Relaxed structures from a DFT study of Ag on Ga's site in Ga2O3 (C2/m)

They can include metastable forms and reference structures, such as a clean host or a free molecule. Learned potentials proposed many of the starting structures, and made any amorphous part.

A periodic cell (AgGa31O48, charge -2), relaxed in r2SCAN:
80
Lattice="7.5168 1.5199 -5.6385 -6.1282 7.5993 -0.0024 4.7396 7.5993 5.6432" pbc="T T T"
O 3.419 6.099 -5.285
Ga 5.259 3.054 -4.607
Ga 5.316 6.066 -4.614
O 7.069 3.218 -4.534
Ga 8.201 4.483 -4.007
Ga 2.087 6.156 -3.962
Ag 2.069 9.118 -3.752
O 4.901 1.521 -3.454
O 4.984 7.584 -3.458
O 4.874 4.576 -3.426
O 2.593 3.043 -2.197
O 2.596 6.105 -2.179
O 8.652 7.599 -2.227
O 2.565 12.126 -2.228
O 2.988 9.122 -1.867
Ga 5.433 4.543 -1.678
Ga -0.661 6.084 -1.689
Ga 5.346 7.601 -1.663
Ga -0.65 9.12 -1.719
Ga 5.345 10.619 -1.653
Ga 5.419 13.694 -1.625
O 0.329 4.562 -1.368
O 6.4 6.083 -1.399
O 0.364 7.607 -1.427
O 6.375 9.11 -1.381
O 0.357 10.636 -1.434
O 6.376 12.145 -1.359
Ga 2.256 1.491 -1.063
Ga 8.307 6.057 -1.093
Ga 8.29 9.115 -1.062
Ga 2.234 4.562 -1.041
Ga 2.272 7.616 -0.983
Ga 2.261 10.628 -1
O 4.115 4.556 -0.352
O -1.972 6.035 -0.383
O 10.154 9.121 -0.385
O -1.952 9.172 -0.393
O 4.018 13.636 -0.405
O 4.151 7.531 -0.226
O 4.142 10.709 -0.231
O -3.953 7.61 0.169
O 8.131 7.592 0.315
O 2.025 12.148 0.343
O 2.062 3.042 0.351
O 2.045 6.075 0.375
O 8.127 10.646 0.353
O 2.03 9.114 0.459
Ga -2.238 7.595 1.009
Ga -2.197 10.645 1.026
Ga 3.863 15.186 1.029
Ga 3.932 6.082 1.115
Ga 3.911 9.128 1.135
Ga 3.948 12.178 1.075
O 5.666 15.003 1.168
O -0.313 7.589 1.331
O -0.292 4.539 1.375
O 5.843 6.065 1.368
O 5.829 9.136 1.372
O -0.291 10.657 1.353
O 5.848 12.178 1.449
Ga 0.668 6.063 1.64
Ga 6.808 7.603 1.629
Ga 0.645 9.113 1.684
Ga 6.821 10.656 1.687
Ga 0.718 12.161 1.664
O 3.576 4.553 2.223
O -2.507 9.129 2.181
O 3.476 13.654 2.219
O 3.565 7.6 2.279
O 3.549 10.664 2.263
O 1.238 15.201 3.347
O 1.1 9.127 3.45
O 1.132 12.165 3.438
Ga 4.044 10.642 4.037
Ga 4.062 7.612 4.069
O 5.084 9.132 4.172
O -1.067 13.683 4.195
Ga 0.763 10.664 4.602
Ga 0.846 13.719 4.583
O 2.63 10.686 5.238

A periodic cell (AgGa31O48), relaxed in r2SCAN:
80
Lattice="7.5168 1.5199 -5.6385 -6.1282 7.5993 -0.0024 4.7396 7.5993 5.6432" pbc="T T T"
O 3.418 6.065 -5.307
Ga 5.371 3.024 -4.587
Ga 5.289 6.066 -4.614
O 7.237 3.057 -4.241
O 1.126 7.597 -4.247
Ga 8.193 4.561 -3.976
Ga 2.083 6.091 -3.975
Ag 2.665 9.125 -3.794
O 4.851 7.662 -3.467
O 4.944 1.527 -3.426
O 4.937 4.568 -3.442
O 2.586 3.057 -2.232
O 2.55 6.083 -2.183
O 8.714 7.609 -2.192
O 2.555 12.179 -2.191
O 2.311 9.129 -1.95
Ga 5.388 4.596 -1.668
Ga -0.699 6.057 -1.689
Ga 5.389 7.62 -1.678
Ga -0.626 9.135 -1.689
Ga 5.39 10.621 -1.681
O 0.299 4.547 -1.373
O 6.406 6.114 -1.404
O 6.416 9.12 -1.396
O 6.411 12.124 -1.407
O 0.247 7.568 -1.286
O 0.249 10.701 -1.297
Ga 2.232 1.529 -1.141
Ga 2.197 4.548 -1.048
Ga 8.333 6.103 -1.039
Ga 8.344 9.119 -1.023
Ga 2.144 10.722 -0.957
Ga 2.145 7.54 -0.945
O -2.024 6.04 -0.372
O -2.005 9.135 -0.381
O 10.238 9.115 -0.351
O 4.07 10.643 -0.356
O 4.101 13.674 -0.352
O 4.07 4.577 -0.347
O 4.071 7.607 -0.349
O -4.015 7.593 0.095
O 2.025 3.034 0.337
O 8.185 7.602 0.337
O 2.023 6.063 0.386
O 2.026 9.127 0.441
O 8.183 10.632 0.354
O 2.022 12.187 0.38
Ga -2.118 7.592 0.914
Ga -2.242 10.631 1.019
Ga 3.94 12.171 1.047
Ga 3.919 6.074 1.068
Ga 3.921 9.12 1.069
Ga 3.989 15.227 1.054
O 5.827 6.07 1.349
O 5.839 9.121 1.349
O -0.329 4.58 1.396
O -0.294 7.592 1.421
O -0.347 10.613 1.417
O 5.845 12.154 1.359
Ga 6.836 7.593 1.61
Ga 6.841 10.64 1.641
Ga 0.698 6.065 1.694
Ga 0.689 9.12 1.713
Ga 0.662 12.138 1.659
O 3.547 4.536 2.202
O 3.587 7.591 2.223
O -2.678 9.037 2.171
O 3.581 10.656 2.204
O 3.585 13.689 2.191
O 1.187 12.115 3.415
O 1.221 15.176 3.358
O 1.191 9.111 3.462
Ga 4.07 7.588 4.007
Ga 4.041 10.626 3.98
Ga -2.101 12.135 3.971
O 5.061 9.119 4.221
O -1.08 13.644 4.216
Ga 0.822 13.641 4.516
Ga 0.81 10.617 4.613
O 2.713 10.632 5.286

A periodic cell (AgGa31O48, charge +2), relaxed in r2SCAN:
80
Lattice="7.5168 1.5199 -5.6385 -6.1282 7.5993 -0.0024 4.7396 7.5993 5.6432" pbc="T T T"
O 3.445 6.088 -5.324
Ag 1.987 9.751 -4.787
Ga 5.336 6.1 -4.604
Ga 5.163 3.109 -4.54
O 6.925 3.425 -3.987
O 1.121 7.523 -4.014
Ga 8.277 4.705 -3.879
Ga 2.285 6.019 -3.909
O 4.941 1.543 -3.397
O 4.76 4.653 -3.394
O 4.933 7.608 -3.435
O 1.728 8.558 -3.233
O 2.569 3.011 -2.229
O 8.773 7.63 -2.169
O 2.581 6.035 -2.116
O 2.644 12.196 -2.118
Ga 5.411 4.578 -1.669
Ga 5.445 7.588 -1.68
Ga -0.57 9.13 -1.672
Ga 5.433 10.627 -1.681
Ga -0.636 6.042 -1.636
Ga 5.437 13.664 -1.614
O 0.33 4.502 -1.351
O 6.453 6.077 -1.369
O 6.432 9.111 -1.359
O 6.431 12.136 -1.376
O 0.347 7.577 -1.303
O 0.36 10.683 -1.346
Ga 2.428 1.449 -1.201
Ga 2.221 4.476 -1.007
Ga 8.367 6.146 -1.001
Ga 8.342 9.145 -1.043
Ga 2.18 7.438 -0.896
Ga 2.167 10.845 -0.839
O -1.958 6.033 -0.355
O 4.054 7.649 -0.413
O -1.938 9.143 -0.378
O 4.066 10.621 -0.382
O 4.098 4.534 -0.328
O 10.251 9.135 -0.295
O 4.133 13.721 -0.27
O -3.878 7.504 0.129
O 2.026 9.143 0.238
O 8.165 7.624 0.343
O 8.126 10.632 0.342
O 2.04 3.005 0.394
O 2.051 6.034 0.428
O 2.066 12.235 0.457
Ga -2.153 7.571 1.041
Ga 3.934 9.125 1.006
Ga 3.917 6.025 1.089
Ga -2.197 10.607 1.065
Ga 3.977 12.204 1.134
Ga 3.865 15.236 1.101
O 5.798 6.083 1.348
O -0.289 4.64 1.429
O -0.266 7.634 1.402
O 5.805 9.118 1.395
O -0.284 10.641 1.377
O 5.878 12.199 1.395
Ga 6.799 7.597 1.591
Ga 6.792 10.637 1.649
Ga 0.711 6.132 1.728
Ga 0.729 9.145 1.659
Ga 0.654 12.179 1.687
O 3.573 4.525 2.248
O 3.554 7.614 2.177
O -2.595 9.073 2.193
O 3.632 10.615 2.231
O 3.594 13.708 2.254
O 1.238 15.144 3.31
O 1.229 9.123 3.426
O 1.2 12.141 3.419
Ga 3.981 7.55 3.948
Ga 4.047 10.595 4.033
O -1.091 13.681 4.302
O 5.08 9.037 4.476
Ga 0.877 13.647 4.522
Ga 0.818 10.642 4.575
O 2.683 10.642 5.295

A periodic cell (AgGa31O48, charge +2, atomic moments summing to 1.8 μB), relaxed in r2SCAN:
80
Lattice="7.5168 1.5199 -5.6385 -6.1282 7.5993 -0.0024 4.7396 7.5993 5.6432" pbc="T T T"
O 3.428 6.063 -5.313
Ga 5.298 3.024 -4.629
Ga 5.302 6.069 -4.635
O 7.244 3.047 -4.205
O 1.138 7.627 -4.192
Ga 8.235 4.611 -3.965
Ga 2.131 6.062 -3.972
Ag 2.666 9.132 -3.81
O 4.985 4.55 -3.457
O 4.807 7.669 -3.479
O 4.968 1.533 -3.445
O 2.582 3.049 -2.236
O 2.565 6.089 -2.187
O 8.715 7.612 -2.189
O 2.554 12.182 -2.186
O 2.411 9.139 -1.944
Ga 5.395 4.593 -1.663
Ga -0.67 6.067 -1.672
Ga 5.37 7.614 -1.686
Ga -0.651 9.14 -1.689
Ga 5.373 10.625 -1.684
O 0.304 4.546 -1.374
O 6.395 6.115 -1.405
O 6.393 9.119 -1.418
O 0.285 10.689 -1.358
O 6.403 12.126 -1.439
O 0.286 7.596 -1.33
Ga 2.235 1.53 -1.141
Ga 2.2 4.548 -1.056
Ga 8.316 6.113 -1.039
Ga 8.308 9.118 -1.045
Ga 2.168 7.536 -0.926
Ga 2.166 10.74 -0.928
O 4.072 4.562 -0.356
O -2.014 6.054 -0.379
O -2.007 9.13 -0.381
O 4.072 7.605 -0.34
O 10.23 9.119 -0.339
O 4.074 10.659 -0.345
O 4.094 13.695 -0.341
O -4.031 7.588 0.091
O 2.019 3.03 0.333
O 8.155 7.609 0.334
O 8.153 10.63 0.34
O 2.023 6.062 0.38
O 2.025 9.135 0.423
O 2.023 12.201 0.388
Ga -2.112 7.592 0.91
Ga -2.247 10.636 1.016
Ga 3.951 12.176 1.045
Ga 3.92 15.236 1.016
Ga 3.914 6.07 1.065
Ga 3.918 9.125 1.065
O -0.325 4.588 1.395
O 5.809 6.059 1.38
O -0.293 7.596 1.398
O 5.82 9.119 1.372
O -0.349 10.606 1.382
O 5.853 12.17 1.35
Ga 6.804 7.588 1.608
Ga 6.818 10.637 1.638
Ga 0.708 6.078 1.697
Ga 0.692 9.121 1.709
Ga 0.655 12.132 1.659
O 3.533 4.535 2.2
O 3.574 7.593 2.221
O -2.739 9.018 2.166
O 3.583 10.661 2.204
O 3.648 13.723 2.19
O 1.189 12.122 3.415
O 1.215 15.181 3.356
O 1.194 9.109 3.456
Ga 4.041 7.583 3.991
Ga 4.029 10.639 3.976
Ga -2.118 12.132 3.97
O 5.035 9.115 4.306
O -1.1 13.648 4.292
Ga 0.832 13.643 4.506
Ga 0.794 10.615 4.595
O 2.709 10.623 5.291

A periodic cell (AgGa31O48, charge +4, atomic moments summing to 3.6 μB), relaxed in r2SCAN:
80
Lattice="7.5168 1.5199 -5.6385 -6.1282 7.5993 -0.0024 4.7396 7.5993 5.6432" pbc="T T T"
O 3.456 6.153 -5.287
Ga 5.214 3.093 -4.654
Ga 5.338 6.074 -4.592
O 1.013 7.511 -4.464
O 7.133 3.096 -4.447
Ga 8.213 4.523 -3.98
Ga 2.14 6.093 -3.978
O 3.199 9.099 -3.773
O 4.933 1.514 -3.411
O 4.892 4.575 -3.441
O 5.083 7.616 -3.433
Ag 1.151 9.114 -3.15
O 2.622 3.077 -2.232
O 2.546 6.168 -2.185
O 8.703 7.574 -2.153
O 2.523 12.075 -2.195
Ga 5.404 4.54 -1.691
Ga -0.675 6.093 -1.668
Ga 5.456 7.572 -1.627
Ga -0.911 9.113 -1.581
Ga 5.463 10.645 -1.627
Ga 5.403 13.671 -1.611
O 0.35 7.686 -1.486
O 0.325 10.549 -1.495
O 0.315 4.577 -1.383
O 6.428 9.107 -1.357
O 6.409 6.031 -1.333
O 6.433 12.177 -1.35
Ga 2.141 1.646 -1.107
Ga 2.227 4.561 -1.054
Ga 8.311 9.119 -1.05
Ga 8.299 6.073 -1.04
Ga 2.168 7.443 -0.799
Ga 2.168 10.797 -0.822
O -2.021 6.162 -0.354
O 4.068 7.629 -0.371
O 4.069 10.606 -0.385
O 4.106 4.529 -0.346
O -2.148 9.053 -0.28
O 10.168 9.118 -0.338
O 4.039 13.635 -0.35
O 2.036 9.128 0.22
O 8.129 10.655 0.336
O 2.037 3.011 0.359
O 2.062 6 0.413
O 8.102 7.592 0.382
O 2.012 12.202 0.416
O -4.187 7.589 0.592
Ga 3.978 9.122 1.042
Ga 3.806 15.163 0.972
Ga 3.952 6.06 1.107
Ga -1.945 7.585 1.098
Ga -2.216 10.647 1.091
Ga 3.947 12.19 1.099
O -0.101 7.586 1.281
O -0.272 10.618 1.275
O -0.28 4.538 1.382
O 5.842 9.13 1.428
O 5.84 12.194 1.397
O 5.813 6.098 1.466
Ga 6.812 10.666 1.646
Ga 0.739 6.012 1.735
Ga 6.82 7.611 1.732
Ga 0.774 9.153 1.672
Ga 0.643 12.158 1.677
O 3.572 4.551 2.247
O 3.553 7.611 2.213
O -2.436 9.087 2.215
O 3.547 10.639 2.179
O 3.532 13.707 2.228
O 1.196 9.119 3.433
O 1.195 12.121 3.415
O 1.081 15.216 3.561
Ga 3.994 7.624 4.009
Ga 4.003 10.678 3.964
O 4.998 9.151 4.303
O -1.111 13.694 4.395
Ga 0.861 13.578 4.531
Ga 0.808 10.622 4.585
O 2.676 10.683 5.273

A periodic cell (AgGa31O48, charge -1, atomic moments summing to 0.9 μB), relaxed in r2SCAN:
80
Lattice="7.5168 1.5199 -5.6385 -6.1282 7.5993 -0.0024 4.7396 7.5993 5.6432" pbc="T T T"
O 3.417 6.082 -5.299
Ga 5.32 3.039 -4.586
Ga 5.298 6.071 -4.609
O 7.145 3.117 -4.289
O 1.02 7.519 -4.281
Ga 8.196 4.53 -3.983
Ga 2.083 6.113 -3.967
Ag 2.517 9.12 -3.85
O 4.931 7.625 -3.464
O 4.908 1.521 -3.438
O 4.886 4.581 -3.433
O 2.588 3.056 -2.22
O 2.562 6.09 -2.175
O 8.691 7.604 -2.211
O 2.56 12.154 -2.199
O 2.507 9.121 -1.891
Ga 5.398 4.577 -1.674
Ga -0.685 6.062 -1.702
Ga 5.384 7.605 -1.672
Ga -0.644 9.128 -1.707
Ga 5.389 10.624 -1.671
O 0.313 4.551 -1.373
O 6.41 6.095 -1.397
O 6.406 9.112 -1.382
O 6.406 12.134 -1.379
O 0.277 7.581 -1.336
O 0.276 10.677 -1.344
Ga 2.256 1.513 -1.131
Ga 8.332 6.083 -1.066
Ga 2.212 4.555 -1.04
Ga 8.331 9.114 -1.039
Ga 2.17 10.685 -0.956
Ga 2.17 7.562 -0.944
O -1.998 6.03 -0.385
O 10.209 9.117 -0.363
O -1.983 9.156 -0.389
O 4.076 13.655 -0.374
O 4.085 4.573 -0.344
O 4.099 7.586 -0.31
O 4.097 10.655 -0.319
O -3.954 7.595 0.067
O 2.041 3.038 0.347
O 8.169 7.594 0.318
O 2.031 6.068 0.39
O 8.162 10.635 0.357
O 2.025 12.171 0.367
O 2.028 9.118 0.49
Ga -2.168 7.594 0.948
Ga -2.22 10.634 1.027
Ga 3.935 15.202 1.046
Ga 3.925 6.079 1.08
Ga 3.912 9.12 1.091
Ga 3.943 12.167 1.05
O 5.834 6.071 1.349
O -0.315 4.559 1.383
O -0.303 7.591 1.386
O 5.832 9.132 1.358
O -0.322 10.64 1.395
O 5.842 12.162 1.388
Ga 6.824 7.603 1.597
Ga 0.677 6.064 1.671
Ga 0.659 9.12 1.714
Ga 6.832 10.649 1.657
Ga 0.687 12.153 1.659
O 3.563 4.547 2.21
O 3.6 7.59 2.249
O -2.577 9.085 2.175
O 3.581 10.657 2.225
O 3.519 13.661 2.197
O 1.236 15.187 3.323
O 1.172 12.127 3.421
O 1.154 9.117 3.466
Ga 4.075 7.593 4.036
Ga 4.045 10.632 4
Ga -2.093 12.147 3.983
O 5.071 9.125 4.231
O -1.069 13.654 4.225
Ga 0.85 13.67 4.515
Ga 0.799 10.636 4.617
O 2.687 10.648 5.272

A periodic cell (AgGa31O48, charge +1, atomic moments summing to 0.9 μB), relaxed in r2SCAN:
80
Lattice="7.5168 1.5199 -5.6385 -6.1282 7.5993 -0.0024 4.7396 7.5993 5.6432" pbc="T T T"
O 3.417 6.071 -5.309
Ga 5.32 3.038 -4.604
Ga 5.29 6.072 -4.617
O 7.236 3.063 -4.286
O 1.129 7.613 -4.255
Ga 8.21 4.588 -3.973
Ga 2.095 6.086 -3.973
Ag 2.645 9.128 -3.806
O 4.849 7.663 -3.473
O 4.961 1.532 -3.438
O 4.942 4.568 -3.447
O 2.584 3.057 -2.233
O 2.555 6.092 -2.186
O 8.714 7.61 -2.188
O 2.552 12.174 -2.192
O 2.39 9.132 -1.951
Ga 5.39 4.593 -1.67
Ga -0.687 6.063 -1.684
Ga 5.384 7.615 -1.681
Ga -0.649 9.133 -1.687
Ga 5.382 10.622 -1.683
O 0.301 4.548 -1.373
O 6.402 6.111 -1.397
O 6.407 9.12 -1.401
O 0.274 10.688 -1.362
O 6.405 12.125 -1.425
O 0.273 7.584 -1.326
Ga 2.233 1.538 -1.139
Ga 2.201 4.553 -1.051
Ga 8.325 6.105 -1.038
Ga 8.328 9.12 -1.029
Ga 2.157 7.539 -0.935
Ga 2.154 10.726 -0.944
O -2.022 6.054 -0.376
O -2.01 9.13 -0.38
O 4.075 4.567 -0.35
O 4.075 7.605 -0.342
O 10.23 9.122 -0.344
O 4.072 10.65 -0.35
O 4.094 13.682 -0.348
O -4.027 7.59 0.098
O 2.025 3.029 0.336
O 8.17 7.607 0.341
O 8.16 10.635 0.348
O 2.026 6.059 0.384
O 2.026 9.13 0.427
O 2.02 12.192 0.379
Ga -2.107 7.591 0.925
Ga -2.241 10.634 1.024
Ga 3.938 12.176 1.05
Ga 3.956 15.224 1.037
Ga 3.918 6.073 1.067
Ga 3.92 9.123 1.066
O -0.328 4.585 1.395
O 5.818 6.07 1.373
O -0.281 7.595 1.4
O 5.827 9.123 1.37
O -0.34 10.612 1.383
O 5.842 12.167 1.356
Ga 6.821 7.594 1.613
Ga 6.824 10.646 1.642
Ga 0.706 6.069 1.697
Ga 0.694 9.124 1.712
Ga 0.659 12.139 1.657
O 3.544 4.538 2.203
O 3.58 7.594 2.224
O -2.693 9.032 2.165
O 3.577 10.656 2.205
O 3.595 13.702 2.193
O 1.184 12.115 3.413
O 1.213 15.183 3.367
O 1.19 9.111 3.46
Ga 4.049 7.585 4.001
Ga 4.028 10.639 3.978
Ga -2.109 12.136 3.973
O 5.042 9.121 4.275
O -1.091 13.649 4.261
Ga 0.829 13.634 4.51
Ga 0.798 10.619 4.605
O 2.705 10.634 5.288

A periodic cell (AgGa31O48, charge +1, atomic moments summing to 2.7 μB), relaxed in r2SCAN:
80
Lattice="7.5168 1.5199 -5.6385 -6.1282 7.5993 -0.0024 4.7396 7.5993 5.6432" pbc="T T T"
O 3.425 6.076 -5.306
Ga 5.258 3.031 -4.608
Ga 5.309 6.076 -4.617
O 7.176 3.096 -4.26
O 1.054 7.566 -4.251
Ga 8.248 4.591 -3.966
Ga 2.13 6.073 -3.965
Ag 2.358 9.138 -3.896
O 4.876 7.628 -3.47
O 4.934 1.527 -3.439
O 4.948 4.561 -3.445
O 2.586 3.059 -2.232
O 2.574 6.095 -2.187
O 8.702 7.604 -2.2
O 2.567 12.162 -2.189
O 2.577 9.131 -1.957
Ga 5.411 4.572 -1.664
Ga -0.667 6.076 -1.673
Ga 5.381 7.603 -1.682
Ga -0.669 9.132 -1.687
Ga 5.383 10.631 -1.681
O 0.312 4.553 -1.373
O 6.406 6.097 -1.396
O 0.311 7.606 -1.367
O 6.395 9.117 -1.405
O 0.306 10.662 -1.383
O 6.407 12.138 -1.408
Ga 2.241 1.536 -1.133
Ga 8.308 9.117 -1.055
Ga 2.211 4.553 -1.049
Ga 8.321 6.096 -1.049
Ga 2.186 7.548 -0.941
Ga 2.18 10.71 -0.941
O 4.085 4.559 -0.352
O -2.005 6.053 -0.377
O -2.006 9.138 -0.381
O 4.089 7.594 -0.324
O 10.21 9.122 -0.347
O 4.09 10.663 -0.327
O 4.087 13.691 -0.349
O -3.983 7.59 0.125
O 2.035 3.028 0.339
O 8.14 7.604 0.332
O 8.138 10.634 0.341
O 2.03 6.062 0.377
O 2.029 9.129 0.419
O 2.028 12.192 0.378
Ga -2.148 7.594 0.971
Ga -2.22 10.633 1.032
Ga 3.875 15.225 1.027
Ga 3.918 6.071 1.071
Ga 3.918 9.124 1.079
Ga 3.94 12.179 1.056
O -0.31 4.564 1.388
O 5.816 6.065 1.378
O -0.29 7.592 1.378
O 5.821 9.126 1.373
O -0.32 10.624 1.372
O 5.843 12.18 1.37
Ga 6.799 7.596 1.62
Ga 6.811 10.646 1.65
Ga 0.698 6.071 1.681
Ga 0.681 9.118 1.697
Ga 0.674 12.145 1.661
O 3.544 4.543 2.206
O 3.574 7.593 2.227
O -2.646 9.073 2.171
O 3.581 10.66 2.215
O 3.592 13.705 2.202
O 1.177 9.113 3.45
O 1.191 12.122 3.418
O 1.22 15.187 3.366
Ga 4.047 7.592 4.003
Ga 4.043 10.635 3.988
Ga -2.103 12.148 3.976
O 5.051 9.116 4.277
O -1.085 13.66 4.275
Ga 0.844 13.646 4.513
Ga 0.797 10.625 4.597
O 2.703 10.627 5.291

A periodic cell (AgGa31O48, charge +3, atomic moments summing to 0.9 μB), relaxed in r2SCAN:
80
Lattice="7.5168 1.5199 -5.6385 -6.1282 7.5993 -0.0024 4.7396 7.5993 5.6432" pbc="T T T"
O 3.432 6.14 -5.296
Ga 5.18 3.204 -4.659
Ga 5.327 6.124 -4.593
O 7.015 3.389 -4.207
O 0.906 7.257 -4.184
Ga 2.193 6 -3.92
O 3.025 9.15 -3.895
Ag 1.102 9.126 -3.798
O 5.202 1.52 -3.429
O 4.779 4.652 -3.425
O 5.029 7.643 -3.429
O 2.634 3.043 -2.24
O 2.598 12.133 -2.169
O 2.598 6.092 -2.136
O 8.726 7.595 -2.135
Ga 5.395 4.565 -1.694
Ga -0.683 6.064 -1.665
Ga 5.449 7.596 -1.639
Ga 5.45 10.639 -1.642
Ga 5.415 13.684 -1.6
Ga -0.696 9.117 -1.544
O 0.321 4.547 -1.373
O 6.418 6.058 -1.358
O 0.35 7.603 -1.409
O 6.442 9.117 -1.351
O 0.335 10.637 -1.437
O 6.419 12.166 -1.336
Ga 2.188 1.606 -1.108
Ga 2.236 4.522 -1.037
Ga 8.308 6.082 -1.038
Ga 8.339 9.13 -1.023
Ga 2.152 10.805 -0.854
Ga 2.154 7.42 -0.826
O -2.034 6.133 -0.354
O 4.049 7.642 -0.395
O 4.051 10.59 -0.395
O 4.112 4.529 -0.324
O -2.065 9.082 -0.337
O 10.214 9.131 -0.314
O 4.044 13.622 -0.332
O 2.015 9.126 0.22
O 2.059 3.005 0.354
O 2.057 5.999 0.438
O 8.12 7.615 0.408
O 8.125 10.632 0.358
O 2.016 12.2 0.411
O -4.048 7.61 0.491
Ga 3.945 9.103 1.023
Ga 3.795 15.052 1.016
Ga 3.931 6.038 1.12
Ga -2.005 7.597 1.063
Ga -2.187 10.639 1.079
Ga 3.933 12.152 1.12
O -0.154 7.617 1.333
O -0.267 10.621 1.323
O -0.283 4.6 1.401
O 5.808 6.09 1.406
O 5.818 9.099 1.405
O 5.827 12.142 1.411
Ga 0.776 3.12 1.698
Ga 6.8 7.59 1.724
Ga 0.774 9.154 1.684
Ga 6.789 10.621 1.655
Ga 0.652 12.167 1.669
Ga 0.73 6.074 1.752
O 3.534 7.604 2.196
O -2.471 9.097 2.204
O 3.547 10.602 2.195
O 3.565 4.531 2.256
O 3.405 13.621 2.267
O 1.17 12.129 3.411
O 1.204 9.126 3.451
O 1.132 15.208 3.523
Ga 4.007 7.609 3.986
Ga 4.028 10.639 3.982
O 5.025 9.121 4.325
O -1.103 13.697 4.317
Ga 0.815 13.591 4.526
Ga 0.793 10.647 4.565
O 2.661 10.711 5.263

A periodic cell (AgGa31O48, charge -2), relaxed in r2SCAN:
80
Lattice="7.5168 1.5199 -5.6385 -6.1282 7.5993 -0.0024 4.7396 7.5993 5.6432" pbc="T T T"
Ga 5.358 3.005 -4.612
Ga 5.336 6.047 -4.627
O 7.263 3.045 -4.254
O 1.133 7.59 -4.273
Ga 8.281 4.556 -3.961
Ga 2.162 6.089 -3.974
Ga 2.149 9.116 -4.006
O 4.993 1.506 -3.452
O 4.971 4.478 -3.462
O 4.631 7.155 -3.277
O 2.537 3.044 -2.246
O 2.451 6.065 -2.178
O 8.733 7.592 -2.177
O 2.577 9.12 -2.212
O 2.477 12.199 -2.164
Ga 5.457 4.574 -1.699
Ga 5.385 7.569 -1.692
Ga -0.719 9.15 -1.655
Ga 5.392 10.663 -1.707
Ga -0.706 6.086 -1.647
O 6.403 9.116 -1.456
O 0.289 4.555 -1.379
O 0.282 7.625 -1.408
O 0.32 10.652 -1.368
O 6.444 12.143 -1.382
O 6.435 6.094 -1.326
Ga 2.197 4.547 -1.063
Ga 8.342 9.121 -1.064
Ga 2.222 10.65 -1.056
Ga 2.239 1.504 -1.046
Ga 8.332 6.096 -1.015
Ga 2.181 7.604 -1.042
O 4.117 4.601 -0.392
O -2.05 5.881 -0.428
O 10.261 9.101 -0.364
O -2.062 9.318 -0.436
O 4.117 13.672 -0.363
O 4.086 7.626 -0.345
O 4.107 10.656 -0.341
O -4.286 7.593 0.162
O 2 3.098 0.296
O 2.076 6.071 0.337
O 8.193 7.609 0.348
O 2.076 9.164 0.332
O 8.177 10.6 0.331
O 8.147 13.608 0.305
O 2.05 12.17 0.377
Ga 3.947 6.107 1.014
Ga 3.944 9.133 1.038
Ga -2.21 10.663 1
Ga 3.95 12.173 1.048
Ga 3.976 15.191 1.047
O -0.054 7.594 1.321
O 5.858 9.116 1.32
O -0.273 4.559 1.42
O 5.854 6.094 1.36
Ag -2.26 7.597 1.439
O -0.296 10.625 1.392
O 5.858 12.175 1.356
Ga 6.838 10.648 1.631
Ga 0.777 6.058 1.674
Ga 6.86 7.606 1.654
Ga 0.765 9.133 1.663
Ga 0.692 12.155 1.655
O 3.576 4.625 2.167
O 3.585 7.619 2.198
O 3.59 10.65 2.196
O 3.596 13.686 2.198
O -2.909 9.551 2.356
O 1.221 9.129 3.445
O 1.173 12.135 3.409
O 1.244 15.192 3.395
Ga -2.085 12.129 3.935
Ga 4.091 7.58 3.972
Ga 4.05 10.638 3.975
O 5.057 9.124 4.187
O -1.071 13.638 4.193
Ga 0.824 10.635 4.587
Ga 0.856 13.679 4.602
O 2.727 10.582 5.282

A periodic cell (AgGa31O48, atomic moments summing to 1.9 μB), relaxed in r2SCAN:
80
Lattice="7.5168 1.5199 -5.6385 -6.1282 7.5993 -0.0024 4.7396 7.5993 5.6432" pbc="T T T"
O 3.409 6.059 -5.3
Ga 5.311 3.026 -4.599
Ga 5.314 6.037 -4.603
O 7.218 3.048 -4.257
O 1.084 7.592 -4.25
Ga 8.229 4.56 -3.972
Ga 2.096 6.078 -3.981
Ga 2.069 9.119 -3.968
O 4.953 1.51 -3.443
O 4.941 4.533 -3.434
O 4.847 7.454 -3.373
O 2.553 3.05 -2.221
O 2.539 6.082 -2.201
O 8.733 7.583 -2.177
O 2.565 9.112 -2.204
O 2.568 12.162 -2.2
Ga 5.436 4.553 -1.668
Ga -0.688 6.068 -1.681
Ga -0.691 9.128 -1.68
Ga 5.433 7.58 -1.641
Ga 5.433 10.643 -1.646
O 0.299 4.551 -1.375
O 6.436 6.067 -1.357
O 6.426 9.112 -1.41
O 0.313 10.639 -1.384
O 6.43 12.159 -1.374
O 0.274 7.6 -1.338
Ga 2.192 1.535 -1.07
Ga 2.207 4.562 -1.052
Ga 8.341 9.116 -1.051
Ga 2.218 10.639 -1.051
Ga 8.34 6.072 -1.031
Ga 2.199 7.598 -1.039
O 4.102 4.579 -0.362
O -2.05 5.95 -0.411
O -2.052 9.244 -0.413
O 4.094 7.604 -0.345
O 10.229 9.113 -0.346
O 4.1 10.638 -0.344
O 4.099 13.669 -0.347
O 2.022 3.059 0.338
O 2.051 6.074 0.346
O -4.202 7.598 0.284
O 2.053 9.132 0.345
O 8.165 7.599 0.352
O 8.159 10.626 0.35
O 2.038 12.154 0.355
Ga 3.934 6.094 1.04
Ag -2.2 7.597 1.014
Ga 3.933 9.124 1.048
Ga -2.205 10.677 1.026
Ga 3.923 12.157 1.048
Ga 3.925 15.193 1.036
O -0.294 4.564 1.398
O 5.838 6.088 1.382
O 5.84 9.115 1.365
O -0.294 10.633 1.375
O 5.828 12.162 1.373
O -0.163 7.6 1.461
Ga 0.759 6.05 1.687
Ga 6.845 7.603 1.669
Ga 0.759 9.15 1.685
Ga 6.823 10.644 1.654
Ga 0.698 12.16 1.654
O 3.562 4.581 2.197
O 3.559 7.606 2.202
O 3.563 10.641 2.206
O 3.559 13.679 2.199
O -2.67 9.258 2.261
O 1.166 12.143 3.425
O 1.193 15.196 3.437
O 1.214 9.13 3.459
Ga 4.035 7.594 3.975
Ga 4.033 10.639 3.979
Ga -2.098 12.149 3.969
O 5.029 9.118 4.248
O -1.102 13.669 4.254
Ga 0.815 10.636 4.603
Ga 0.803 13.66 4.574
O 2.708 10.621 5.295
